ZrTi3Zn4 (P4mm)

ZrTi3Zn4 was built from ZrTi3Au4 (P4mm) by replacing Au by Zn.

We optimised the atoms and lattice with plane-wave r2SCAN in our DFT code, keeping the symmetry. For comparison we relaxed it with PBEsol (our DFT code).

Computing times, on virtual CPUs of a shared AMD EPYC server
Method | k-points | One run
r2SCAN (our DFT code) | 8×8×6 | 85 s on 1 CPU
PBEsol (our DFT code) | 8×8×6 | 55 s on 1 CPU
r2SCAN+rVV10 (VASP) | 8×8×6 | not given
TM (VASP) | 8×8×6 | not given
HSE06 (our DFT code) | 7×7×5 | 1.9 min on 4 CPUs
HISS (our DFT code) | 7×7×5 | 2 min on 4 CPUs
One run is the wall time to compute the 8-atom cell from scratch, at fixed geometry with those k-points, plus any analysis of its bands, orbitals and charges, which differs between methods.

The cell's proportions changed by 47% as it relaxed. The resistivity is only the part that phonons cause in a perfect, ordered crystal, by the Boltzmann equation with harmonic phonons and no thermal expansion. In tests, half of 74 compounds measured 1.1 to 2 times r2SCAN's value, or 1.2 to 2.1 times PBEsol's, in part from their defects. A quarter measured more, carbides often several times as much, and a few about a third less than was computed. The mean over directions is the inverse of the mean conductivity, and is near a polycrystal's value.

data_ZrTi3Zn4
_symmetry_space_group_name_H-M 'P4mm'
_symmetry_Int_Tables_number 99
_cell_length_a 4.122
_cell_length_b 4.122
_cell_length_c 7.644
_cell_angle_alpha 90
_cell_angle_beta 90
_cell_angle_gamma 90
loop_
_atom_site_label
_atom_site_fract_x
_atom_site_fract_y
_atom_site_fract_z
Ti1 0.5 0.5 0.0069
Ti2 0 0.5 0.2792
Zr1 0 0 0.9978
Zn1 0 0 0.5274
Zn2 0.5 0.5 0.5251
Zn3 0 0.5 0.7347

At 0 K, r2SCAN finds no imaginary vibration in a supercell of 144 atoms.

Property | Method and value
Formation energy (eV/atom) | r2SCAN gives −0.165, PBEsol gives −0.158
Volume per atom (Å³) | r2SCAN gives 16.23, PBEsol gives 15.83
Resistivity from phonons at 300 K (mean over directions), in μΩ cm | r2SCAN gives 50.2, PBEsol gives 37.1
Bulk modulus (GPa) | PBEsol gives 112

It has no band gap in r2SCAN, and the states at the Fermi level are mainly Ti d. It has none in HSE06 or HISS either.